Relaxed structures: Pb3SnS2Se2

In Pb3SnS2Se2, a fraction x of the S atoms was replaced by Te. Every composition used one cell of 16 atoms with 4 of these sites, and the atoms and the lattice relaxed.

Pb3SnS2Se2 (C2/m), relaxed in r2SCAN (VASP):
{"group": "C2/m", "cell": {"a": 7.391, "b": 4.268, "c": 14.158, "beta": 99.99}, "sites": [["Pb", "2d", 0, 0.5, 0.5], ["Pb", "4i", 0.2457, 0.5, 0.2374], ["S", "4i", 0.1283, 0.5, 0.8851], ["Se", "4i", 0.123, 0, 0.3687], ["Sn", "2a", 0, 0, 0]]}

Pb3SnS2Se2 (C2/m), relaxed in PBEsol (VASP):
{"group": "C2/m", "cell": {"a": 7.296, "b": 4.215, "c": 13.975, "beta": 99.96}, "sites": [["Pb", "2d", 0, 0.5, 0.5], ["Pb", "4i", 0.2455, 0.5, 0.2369], ["S", "4i", 0.1285, 0.5, 0.8856], ["Se", "4i", 0.1229, 0, 0.3684], ["Sn", "2a", 0, 0, 0]]}

Pb6Sn2TeS3Se4 (Cm), relaxed in PBEsol (VASP):
{"group": "Cm", "cell": {"a": 27.974, "b": 4.264, "c": 7.4, "beta": 95.19}, "sites": [["Pb", "2a", 0.1186, 0, 0.3697], ["Pb", "2a", 0.1219, 0.5, 0.8815], ["Pb", "2a", 0.2465, 0, 0.7454], ["Pb", "2a", 0.2502, 0.5, 0.2576], ["Pb", "2a", 0.3734, 0, 0.1174], ["Pb", "2a", 0.3801, 0.5, 0.6457], ["S", "2a", 0.0588, 0.5, 0.1716], ["S", "2a", 0.0619, 0, 0.6883], ["S", "2a", 0.4444, 0, 0.8055], ["Se", "2a", 0.1822, 0.5, 0.5512], ["Se", "2a", 0.1854, 0, 0.0615], ["Se", "2a", 0.3084, 0.5, 0.9304], ["Se", "2a", 0.3159, 0, 0.4373], ["Sn", "2a", 0.0049, 0.5, 0.5319], ["Sn", "2a", 0.0054, 0, 0.9933], ["Te", "2a", 0.4419, 0.5, 0.3119]]}

Pb3SnTeSSe2 (C2/m), unstable to distortion according to a learned potential, relaxed in PBEsol (VASP):
{"group": "C2/m", "cell": {"a": 28.383, "b": 4.318, "c": 7.44, "beta": 95.28}, "sites": [["Pb", "4i", 0.1211, 0.5, 0.8498], ["Pb", "4i", 0.1289, 0, 0.3966], ["Pb", "4i", 0.2469, 0.5, 0.2362], ["S", "4i", 0.0571, 0, 0.6853], ["Se", "4i", 0.1826, 0, 0.0564], ["Se", "4i", 0.1924, 0.5, 0.5677], ["Sn", "2a", 0, 0, 0], ["Sn", "2d", 0, 0.5, 0.5], ["Te", "4i", 0.064, 0.5, 0.1892]]}

Pb6Sn2Te3SSe4 (Cm), relaxed in PBEsol (VASP):
{"group": "Cm", "cell": {"a": 28.602, "b": 4.364, "c": 7.543, "beta": 95.15}, "sites": [["Pb", "2a", 0.1248, 0.5, 0.8598], ["Pb", "2a", 0.129, 0, 0.3894], ["Pb", "2a", 0.2474, 0.5, 0.2422], ["Pb", "2a", 0.2503, 0, 0.7563], ["Pb", "2a", 0.3694, 0.5, 0.6144], ["Pb", "2a", 0.3719, 0, 0.1315], ["S", "2a", 0.0624, 0, 0.69], ["Se", "2a", 0.1839, 0, 0.0604], ["Se", "2a", 0.1899, 0.5, 0.5657], ["Se", "2a", 0.3076, 0, 0.4345], ["Se", "2a", 0.3106, 0.5, 0.9402], ["Sn", "2a", 0.0041, 0, 0.9799], ["Sn", "2a", 0.0068, 0.5, 0.519], ["Te", "2a", 0.063, 0.5, 0.1887], ["Te", "2a", 0.4362, 0, 0.8119], ["Te", "2a", 0.4426, 0.5, 0.3161]]}

Pb3SnTe2Se2 (C2/m), relaxed in r2SCAN (VASP):
{"group": "C2/m", "cell": {"a": 7.736, "b": 4.468, "c": 14.802, "beta": 100.02}, "sites": [["Pb", "2d", 0, 0.5, 0.5], ["Pb", "4i", 0.2458, 0, 0.7375], ["Se", "4i", 0.1269, 0, 0.3807], ["Sn", "2a", 0, 0, 0], ["Te", "4i", 0.1245, 0.5, 0.8733]]}

Pb3SnTe2Se2 (C2/m), relaxed in PBEsol (VASP):
{"group": "C2/m", "cell": {"a": 7.636, "b": 4.409, "c": 14.613, "beta": 100.02}, "sites": [["Pb", "2d", 0, 0.5, 0.5], ["Pb", "4i", 0.2456, 0, 0.7371], ["Se", "4i", 0.127, 0, 0.3807], ["Sn", "2a", 0, 0, 0], ["Te", "4i", 0.1245, 0.5, 0.8732]]}
